Cubic HfPdCu4 from first principles

This crystal was built from HfIrCu4 (F-43m) by replacing Ir by Pd.

Structure relaxed by r2SCAN in our DFT code. Relaxed separately: PBEsol (our DFT code).

Computing times, on virtual CPUs of a shared AMD EPYC server
Method | k-points | One run
r2SCAN (our DFT code) | 9×9×9 | 39 s on 1 CPU
PBEsol (our DFT code) | 9×9×9 | 28 s on 1 CPU
SCAN (GPAW) | 9×9×9 | not given
HSE06 (our DFT code) | 7×7×7 | 51 s on 4 CPUs
One run is the wall time to compute the 6-atom cell from scratch, at fixed geometry with those k-points, plus any analysis of its bands, orbitals and charges, which differs between methods.

The plasma energy is the unscreened one, from the bands' slopes on the Fermi surface, which was sampled on a fine grid of its own, and not on the k-mesh. It is not the plasmon's energy, which is shifted by transitions between bands. Among metals that have been measured, Drude fits to optical data mostly come within 10% of such values for simple and noble metals. They are up to about 40% lower for transition metals and their compounds, and lower still for strongly correlated ones. Spin-orbit coupling can matter with Hf: in tests on metals with 5d elements, it lowered the plasma energy by 5% typically and 17% at most. The resistivity is only the part that phonons cause in a perfect, ordered crystal, by the Boltzmann equation with harmonic phonons and no thermal expansion. In tests, half of 74 compounds measured 1.1 to 2 times r2SCAN's value, or 1.2 to 2.1 times PBEsol's, in part from their defects. A quarter measured more, carbides often several times as much, and a few about a third less than was computed. Spin-orbit coupling is left out, and can matter with Hf: in tests with Ta, W, Re, Ir and Pt, leaving it out put the resistivity 4 to 36% low.

data_HfPdCu4
_symmetry_space_group_name_H-M 'F-43m'
_symmetry_Int_Tables_number 216
_cell_length_a 6.833
_cell_length_b 6.833
_cell_length_c 6.833
_cell_angle_alpha 90
_cell_angle_beta 90
_cell_angle_gamma 90
loop_
_atom_site_label
_atom_site_fract_x
_atom_site_fract_y
_atom_site_fract_z
Cu1 0.1245 0.1245 0.6245
Hf1 0 0 0
Pd1 0.25 0.25 0.25

At 0 K, r2SCAN finds no imaginary vibration in a supercell of 162 atoms.

Method | Formation energy (eV/atom) | Volume per atom (Å³) | Resistivity from phonons at 300 K (mean over directions), in μΩ cm | Drude plasma energy (mean over directions), in eV
r2SCAN | −0.334 | 13.29 | 20.4 | 2.91
PBEsol | −0.339 | 13.10 | 20.1 | 2.95

It has no band gap in r2SCAN. It has none in HSE06 either. SOGGA11 in the program VASP disagrees on the volume per atom, giving 14.45 Å³.